Computed properties of Fe4Cd3Ge (P4/mmm)

This crystal was modelled from Fe4Al3Ge (P4/mmm) by replacing Al by Cd.

How was it computed?
PBEsol: plane-wave DFT (our DFT code), gave the structure
HSE06: hybrid DFT (our DFT code), relaxed for itself
PET-OMat-S: machine-learned potential, relaxed for itself

Computing times, on virtual CPUs of a shared AMD EPYC server
Method | k-points | One run
PBEsol (our DFT code) | 13×13×4 | 1.7 min on 1 CPU
r2SCAN (our DFT code) | 13×13×4 | 83 s on 1 CPU
TM (VASP) | 13×13×4 | not given
HSE06 (our DFT code) | 11×11×3 | 69 s on 16 CPUs
PET-OMat-S | n/a | under 1 s on 1 CPU
PBEsol+DMFT (w2dynamics) | 14×14×4 | not given
One run is the wall time to compute the 8-atom cell from scratch, at fixed geometry with those k-points, plus any analysis of its bands, orbitals and charges, which differs between methods. DMFT's k-points and times are for primitive cells, which can have fewer atoms, and one run covers its bands and all the iterations of its loop.

The cell's proportions changed by 27% as it relaxed. A machine-learned potential finds that this structure, once disturbed, distorts and gains at least 32 meV per atom. HSE06 tends to make a metal's bands too wide and its moments too large, so a GGA is often nearer to measurement. The density of states is a broadened average over interpolated bands, and can be 20% or more from the value at the Fermi level itself. Bulk Fe4Cd3Ge was computed with parallel spins. At its relaxed geometry under PBEsol, the lower of two antiparallel starts ends within 15 meV per magnetic atom, so the true order is left open.

Where are the atoms?
The crystal is tetragonal (P4/mmm). Its primitive cell in POSCAR format:
Fe4Cd3Ge
1.0
2.8247 0 0
0 2.8247 0
0 0 14.3152
Cd Fe Ge
3 4 1
Direct
0.5 0.5 0
0.5 0.5 0.2706
0.5 0.5 0.7294
0 0 0.1349
0 0 0.8651
0 0 0.4071
0 0 0.5929
0.5 0.5 0.5

What does the calculation predict?
Property | PBEsol | HSE06 | PET-OMat-S
Formation energy (eV/atom) | 0.256 | n/a | 0.285
Spin moment per atom (μB) | 0.91 | 1.53 | n/a
Volume per atom (Å³) | 14.28 | n/a | 15.23
Bulk modulus (GPa) | 128 | n/a | 75
Density of states at E_F (states/eV per atom) | 0.91 | 0.35 | n/a
Shear modulus (GPa) | 54 | n/a | 35

It has no band gap in PBEsol, and the states at the Fermi level are mainly Fe d. It has none in HSE06 either. Dynamical mean-field theory (PBEsol+DMFT in w2dynamics; U = 6.6 eV and J = 0.82 eV on Fe d) describes the paramagnet at 600 K. Such results depend on U and J. The paramagnet is a metal whose carriers scatter strongly off the large moments of Fe, so no mass enhancement is given. It has unscreened d moments of up to 2.3 μB.

What is known of its stability?
At 0 K, PBEsol finds no imaginary vibration at the zone centre, though r2SCAN in our DFT code finds almost no stiffness against one strain. In PBEsol it is unstable against its elements.